Relaxed structures: In2Al2N3P

One point defect at a time was put into In2Al2N3P: P vacancy; N-on-P antisite; In-on-P antisite. The perfect cell has 32 atoms. Its lattice was held, and the atoms relaxed.

In2Al2N3P (Pm), relaxed in r2SCAN:
{"group": "Pm", "cell": {"a": 5.809, "b": 3.446, "c": 6.007, "beta": 90.67}, "sites": [["Al", "1a", 0.4554, 0, 0.6662], ["Al", "1b", 0.5183, 0.5, 0.1661], ["In", "1a", 0.0196, 0, 0.304], ["In", "1b", 0.0305, 0.5, 0.8684], ["N", "1a", 0.4033, 0, 0.3234], ["N", "1b", 0.4008, 0.5, 0.8401], ["N", "1b", 0.8446, 0.5, 0.1708], ["P", "1a", 0.8475, 0, 0.6609]]}

A neutral P vacancy in In2Al2N3P (Pm), 32-atom cell, relaxed in r2SCAN:
31
Lattice="-5.7738 0 5.9739 5.8447 0 6.0406 -5.8092 6.8916 -0.0333" pbc="T T T"
N -3.451 5.213 0.968
P -0.767 0 2.027
Al -3.133 3.432 1.997
N -3.455 0 4.006
N 2.439 0 4.01
N -3.434 3.441 4.051
In 0.15 0 4.245
In 0.132 3.367 4.228
In -5.677 3.525 4.195
N -0.866 5.204 4.871
Al -2.79 1.693 4.99
Al 3.04 1.743 5.02
Al -2.769 5.149 4.987
Al -8.599 5.199 4.957
N -0.889 1.693 5.09
N -6.699 5.199 5.057
In -5.604 1.768 6.678
In 0.205 5.124 6.712
In 0.166 1.373 6.99
N -3.416 1.679 6.975
N 2.398 1.73 6.993
N -3.411 5.162 6.96
In -5.643 5.518 6.957
Al -3.316 0 8.006
Al 2.76 0 8.031
P -0.772 3.326 8.012
Al -3.097 3.46 8.004
P -6.581 3.566 7.978
In 0.042 0 9.851
N -3.399 3.45 10.058
N -0.831 1.687 10.878

A neutral P vacancy in In2Al2N3P (Pm), 32-atom cell, relaxed in PBEsol:
31
Lattice="-5.766 0 5.9719 5.8418 0 6.0434 -5.8039 6.8515 -0.0358" pbc="T T T"
N -3.436 5.176 0.962
P -0.781 0 2.022
Al -3.153 3.408 1.993
N -3.446 0 4.002
N 2.436 0 4.016
N -3.424 3.418 4.047
In 0.164 0 4.226
In 0.148 3.342 4.238
In -5.656 3.509 4.203
N -0.861 5.178 4.858
Al -2.781 1.684 4.987
Al 3.032 1.729 5.016
Al -2.772 5.123 4.98
Al -8.585 5.168 4.952
N -0.869 1.67 5.108
N -6.672 5.181 5.073
In -5.582 1.75 6.661
In 0.222 5.102 6.697
N -3.423 5.137 6.949
In 0.146 1.375 7.017
N -3.398 1.675 6.97
N 2.381 1.714 6.985
In -5.658 5.476 6.982
Al -3.287 0 8.004
Al 2.738 0 8.021
P -0.778 3.34 8.029
Al -3.115 3.444 8
P -6.582 3.512 7.993
In 0.075 0 9.856
N -3.386 3.434 10.055
N -0.823 1.673 10.865

A neutral N-on-P antisite in In2Al2N3P (Pm), 32-atom cell, relaxed in r2SCAN:
32
Lattice="-5.7738 0 5.9739 5.8447 0 6.0406 -5.8092 6.8916 -0.0333" pbc="T T T"
P -0.864 0 2.013
Al -3.157 3.418 1.989
N -3.528 0 3.985
In 0.222 0 4.137
N 2.46 0 4.061
N -3.445 3.447 4.053
In 0.125 3.393 4.228
In -5.685 3.499 4.195
Al -8.585 5.186 4.941
N -0.873 5.173 4.946
Al -2.776 1.706 4.974
N -0.862 1.652 5.029
Al 3.026 1.721 5.041
N -6.672 5.239 4.996
Al -2.783 5.17 5.008
In -5.509 1.679 6.716
In 0.301 5.212 6.749
N -3.351 1.712 6.945
N -9.16 5.18 6.911
In -5.761 5.32 6.918
In 0.048 1.572 6.952
N 2.275 1.686 7.001
N -3.534 5.206 6.968
Al -2.783 0 7.991
N -0.898 0 8.024
Al 2.693 0 8.026
P -6.619 3.394 8.001
Al -3.122 3.474 7.996
P -0.81 3.498 8.034
In -0.012 0 9.964
N -3.41 3.445 10.061
N -0.837 1.718 10.953

A neutral N-on-P antisite in In2Al2N3P (Pm), 32-atom cell, relaxed in PBEsol:
32
Lattice="-5.766 0 5.9719 5.8418 0 6.0434 -5.8039 6.8515 -0.0358" pbc="T T T"
P -0.87 0 2.027
Al -3.171 3.399 1.985
N -3.524 0 3.984
In 0.236 0 4.141
N 2.461 0 4.061
N -3.439 3.426 4.05
In 0.136 3.373 4.229
In -5.668 3.478 4.193
N -0.865 5.144 4.947
Al -8.576 5.157 4.93
N -0.854 1.642 5.032
Al -2.772 1.695 4.966
Al 3.023 1.713 5.044
Al -2.781 5.139 5.008
N -6.658 5.209 4.996
In -5.494 1.661 6.708
In 0.31 5.19 6.744
N -3.341 1.7 6.942
N -9.145 5.151 6.907
In -5.756 5.28 6.919
In 0.048 1.571 6.954
N 2.273 1.679 6.997
N -3.531 5.173 6.962
Al -2.781 0 7.992
N -0.889 0 8.03
Al 2.68 0 8.025
P -6.616 3.357 8.008
Al -3.133 3.453 7.993
P -0.812 3.495 8.043
In 0.002 0 9.961
N -3.401 3.425 10.058
N -0.827 1.707 10.955

A neutral In-on-P antisite in In2Al2N3P (Pm), 32-atom cell, relaxed in r2SCAN:
32
Lattice="-5.7738 0 5.9739 5.8447 0 6.0406 -5.8092 6.8916 -0.0333" pbc="T T T"
Al -3.126 3.501 1.949
P -0.543 0 1.978
N -3.305 0 4.009
N -3.407 3.541 3.957
In 0.263 0 4.226
In 0.2 3.411 4.201
In -5.61 3.481 4.168
N 2.436 0 4.675
Al -2.707 1.859 4.819
Al -8.517 5.032 4.786
N -6.636 5.161 4.94
N -0.827 1.731 4.974
N -0.85 5.156 4.982
Al 3.082 1.735 5.243
Al -2.728 5.157 5.21
N -9.362 5.016 6.549
N -3.552 1.876 6.583
In -5.729 2.023 6.783
In 0.08 4.869 6.817
In -5.502 5.566 6.836
In 0.307 1.325 6.869
Al -3.565 0 6.968
N 2.509 1.789 7.124
N -3.301 5.102 7.091
Al -3.09 3.39 7.956
Al 2.881 0 8.053
P -0.816 3.044 8.084
P -6.625 3.848 8.05
In -1.982 0 8.867
N -3.372 3.35 9.965
In 0.321 0 10.107
N -0.815 1.736 10.989

A neutral In-on-P antisite in In2Al2N3P (Pm), 32-atom cell, relaxed in PBEsol:
32
Lattice="-5.766 0 5.9719 5.8418 0 6.0434 -5.8039 6.8515 -0.0358" pbc="T T T"
Al -3.143 3.494 1.944
P -0.505 0 1.955
N -3.285 0 4
N -3.394 3.522 3.96
In 0.279 0 4.213
In 0.222 3.382 4.203
In -5.582 3.47 4.168
N 2.433 0 4.658
Al -2.703 1.832 4.829
Al -8.506 5.019 4.793
N -0.811 1.713 4.987
N -6.615 5.139 4.951
N -0.836 5.132 4.97
Al 3.08 1.732 5.22
Al -2.724 5.12 5.184
N -3.563 1.876 6.596
N -9.367 4.976 6.56
In -5.748 2.062 6.777
In 0.056 4.79 6.813
In -5.474 5.53 6.834
In 0.33 1.321 6.87
Al -3.674 0 7.023
N 2.525 1.779 7.117
N -3.279 5.073 7.082
Al 2.885 0 8.04
Al -3.105 3.357 7.951
P -0.831 2.99 8.12
P -6.635 3.862 8.085
In -1.951 0 8.822
N -3.356 3.329 9.968
In 0.338 0 10.121
N -0.798 1.72 10.977
